Tetragonal CaMgZn2Cd from first principles

This crystal was built from CaMgZn2Al (I-4m2) by replacing Al by Cd.

Our DFT code relaxed the cell in r2SCAN, with our DFT code's soft PAW datasets, plane waves to 500 eV, Gaussian smearing of 0.1 eV. A copy was also relaxed with the hybrid HSE06 (our DFT code), PBEsol (our DFT code) and the machine-learned potential PET-MAD-S 1.6.

Computing times, on virtual CPUs of a shared AMD EPYC server
Method | k-points | One run
r2SCAN (our DFT code) | 9×9×9 | 59 s on 1 CPU
PBEsol (our DFT code) | 9×9×9 | 35 s on 1 CPU
r2SCAN+D4 (VASP) | 9×9×9 | not given
HSE06 (our DFT code) | 7×7×7 | 64 s on 4 CPUs
HSE03 (our DFT code) | 7×7×7 | 64 s on 4 CPUs
PET-MAD-S 1.6 | n/a | under 1 s on 1 CPU
One run is the wall time to compute the 5-atom cell from scratch, at fixed geometry with those k-points, plus any analysis of its bands, orbitals and charges, which differs between methods.

HSE06 tends to make a metal's bands too wide and its moments too large, so a GGA is often nearer to measurement. The density of states is a broadened average over interpolated bands, and can be 20% or more from the value at the Fermi level itself.

Property | Method and value
Formation energy (eV/atom) | r2SCAN gives −0.219, HSE06 gives −0.189, PBEsol gives −0.201, PET-MAD-S 1.6 gives −0.251
Volume per atom (Å³) | r2SCAN gives 21.74, HSE06 gives 22.60, PBEsol gives 21.23, PET-MAD-S 1.6 gives 21.62
Density of states at E_F (states/eV per atom) | r2SCAN gives 0.48, HSE06 gives 0.44, PBEsol gives 0.50
Highest phonon at Γ (cm⁻¹) | r2SCAN gives 227, HSE06 gives 218, PBEsol gives 231, PET-MAD-S 1.6 gives 229

It has no band gap in r2SCAN. It has none in HSE06 or HSE03 either.

At 0 K, r2SCAN finds no imaginary vibration at the zone centre, though PBEsol finds it unstable against strain.

The crystal is tetragonal (I-4m2). Its primitive cell in extended XYZ format, in Å:
5
Lattice="0 -4.2675 0 -4.2675 0 0 2.1338 -2.1338 -5.968" pbc="T T T"
Mg 0 -2.134 -2.984
Cd -2.134 -4.268 -2.984
Ca 0 0 0
Zn -2.134 -2.134 -1.218
Zn 0 -4.268 -4.75